Relaxed structures: AuBi3

Hydrostatic pressure was applied to AuBi3. The atoms and the lattice relaxed at each pressure.

AuBi3 (P4/mmm), unstable to distortion according to a learned potential, relaxed in PBEsol (VASP):
{"group": "P4/mmm", "cell": {"a": 3.153, "c": 12.122}, "sites": [["Au", "1a", 0, 0, 0], ["Bi", "1b", 0, 0, 0.5], ["Bi", "2g", 0, 0, 0.2275]]}

AuBi3 (P4/mmm), unstable to distortion according to a learned potential, relaxed in WC (SIESTA):
{"group": "P4/mmm", "cell": {"a": 3.164, "c": 12.209}, "sites": [["Au", "1a", 0, 0, 0], ["Bi", "1b", 0, 0, 0.5], ["Bi", "2g", 0, 0, 0.2297]]}

AuBi3 (P4/mmm), at 1 GPa, relaxed in PBEsol (VASP):
{"group": "P4/mmm", "cell": {"a": 3.133, "c": 12.068}, "sites": [["Au", "1a", 0, 0, 0], ["Bi", "1b", 0, 0, 0.5], ["Bi", "2g", 0, 0, 0.2281]]}

AuBi3 (P4/mmm), at 1 GPa, relaxed in WC (SIESTA):
{"group": "P4/mmm", "cell": {"a": 3.146, "c": 12.152}, "sites": [["Au", "1a", 0, 0, 0], ["Bi", "1b", 0, 0, 0.5], ["Bi", "2g", 0, 0, 0.2301]]}

AuBi3 (P4/mmm), at 2 GPa, relaxed in PBEsol (VASP):
{"group": "P4/mmm", "cell": {"a": 3.115, "c": 12.016}, "sites": [["Au", "1a", 0, 0, 0], ["Bi", "1b", 0, 0, 0.5], ["Bi", "2g", 0, 0, 0.2285]]}

AuBi3 (P4/mmm), at 2 GPa, relaxed in WC (SIESTA):
{"group": "P4/mmm", "cell": {"a": 3.129, "c": 12.099}, "sites": [["Au", "1a", 0, 0, 0], ["Bi", "1b", 0, 0, 0.5], ["Bi", "2g", 0, 0, 0.2305]]}

AuBi3 (P4/mmm), at 3 GPa, relaxed in PBEsol (VASP):
{"group": "P4/mmm", "cell": {"a": 3.098, "c": 11.969}, "sites": [["Au", "1a", 0, 0, 0], ["Bi", "1b", 0, 0, 0.5], ["Bi", "2g", 0, 0, 0.2289]]}

AuBi3 (P4/mmm), at 3 GPa, relaxed in WC (SIESTA):
{"group": "P4/mmm", "cell": {"a": 3.114, "c": 12.051}, "sites": [["Au", "1a", 0, 0, 0], ["Bi", "1b", 0, 0, 0.5], ["Bi", "2g", 0, 0, 0.2308]]}

AuBi3 (P4/mmm), at 4 GPa, relaxed in PBEsol (VASP):
{"group": "P4/mmm", "cell": {"a": 3.083, "c": 11.924}, "sites": [["Au", "1a", 0, 0, 0], ["Bi", "1b", 0, 0, 0.5], ["Bi", "2g", 0, 0, 0.2293]]}

AuBi3 (P4/mmm), at 4 GPa, relaxed in WC (SIESTA):
{"group": "P4/mmm", "cell": {"a": 3.099, "c": 12.007}, "sites": [["Au", "1a", 0, 0, 0], ["Bi", "1b", 0, 0, 0.5], ["Bi", "2g", 0, 0, 0.2311]]}
